Relaxed structures: MgLa4Zn

One point defect at a time was put into MgLa4Zn: Mg vacancy; Zn vacancy; Mg-on-Zn antisite. The perfect cell has 24 atoms. Its lattice was held, and the atoms relaxed.

MgLa4Zn (P4/mmm), relaxed in PBEsol:
{"group": "P4/mmm", "cell": {"a": 3.825, "c": 12.093}, "sites": [["La", "2g", 0, 0, 0.3613], ["La", "2h", 0.5, 0.5, 0.1639], ["Mg", "1a", 0, 0, 0], ["Zn", "1d", 0.5, 0.5, 0.5]]}

A neutral Mg vacancy in MgLa4Zn (P4/mmm), 24-atom cell, relaxed in r2SCAN:
{"group": "I4/mmm", "cell": {"a": 7.844, "c": 24.482}, "sites": [["La", "4e", 0, 0, 0.1861], ["La", "4e", 0, 0, 0.3219], ["La", "8g", 0, 0.5, 0.179], ["La", "16m", 0.2375, 0.2375, 0.0752], ["Mg", "2b", 0, 0, 0.5], ["Mg", "4c", 0, 0.5, 0], ["Zn", "8f", 0.25, 0.25, 0.25]]}

A neutral Mg vacancy in MgLa4Zn (P4/mmm), 24-atom cell, relaxed in PBEsol:
{"group": "I4/mmm", "cell": {"a": 7.649, "c": 24.185}, "sites": [["La", "4e", 0, 0, 0.1839], ["La", "4e", 0, 0, 0.3228], ["La", "8g", 0, 0.5, 0.1788], ["La", "16m", 0.2382, 0.2382, 0.0777], ["Mg", "2b", 0, 0, 0.5], ["Mg", "4c", 0, 0.5, 0], ["Zn", "8f", 0.25, 0.25, 0.25]]}

A neutral Zn vacancy in MgLa4Zn (P4/mmm), 24-atom cell, relaxed in r2SCAN:
{"group": "I4/mmm", "cell": {"a": 7.844, "c": 24.482}, "sites": [["La", "4e", 0, 0, 0.1714], ["La", "4e", 0, 0, 0.326], ["La", "8g", 0, 0.5, 0.1662], ["La", "16m", 0.2478, 0.2478, 0.432], ["Mg", "8f", 0.25, 0.25, 0.25], ["Zn", "2a", 0, 0, 0], ["Zn", "4c", 0, 0.5, 0]]}

A neutral Zn vacancy in MgLa4Zn (P4/mmm), 24-atom cell, relaxed in PBEsol:
{"group": "I4/mmm", "cell": {"a": 7.649, "c": 24.185}, "sites": [["La", "4e", 0, 0, 0.1691], ["La", "4e", 0, 0, 0.3281], ["La", "8g", 0, 0.5, 0.1642], ["La", "16m", 0.2467, 0.2467, 0.4318], ["Mg", "8f", 0.25, 0.25, 0.25], ["Zn", "2a", 0, 0, 0], ["Zn", "4c", 0, 0.5, 0]]}

A neutral Mg-on-Zn antisite in MgLa4Zn (P4/mmm), 24-atom cell, relaxed in r2SCAN:
{"group": "I4/mmm", "cell": {"a": 7.844, "c": 24.482}, "sites": [["La", "4e", 0, 0, 0.1716], ["La", "4e", 0, 0, 0.3306], ["La", "8g", 0, 0.5, 0.1702], ["La", "16m", 0.2427, 0.2427, 0.0708], ["Mg", "2b", 0, 0, 0.5], ["Mg", "8f", 0.25, 0.25, 0.25], ["Zn", "2a", 0, 0, 0], ["Zn", "4c", 0, 0.5, 0]]}

A neutral Mg-on-Zn antisite in MgLa4Zn (P4/mmm), 24-atom cell, relaxed in PBEsol:
{"group": "I4/mmm", "cell": {"a": 7.649, "c": 24.185}, "sites": [["La", "4e", 0, 0, 0.1703], ["La", "4e", 0, 0, 0.3325], ["La", "8g", 0, 0.5, 0.1685], ["La", "16m", 0.243, 0.243, 0.0714], ["Mg", "2b", 0, 0, 0.5], ["Mg", "8f", 0.25, 0.25, 0.25], ["Zn", "2a", 0, 0, 0], ["Zn", "4c", 0, 0.5, 0]]}
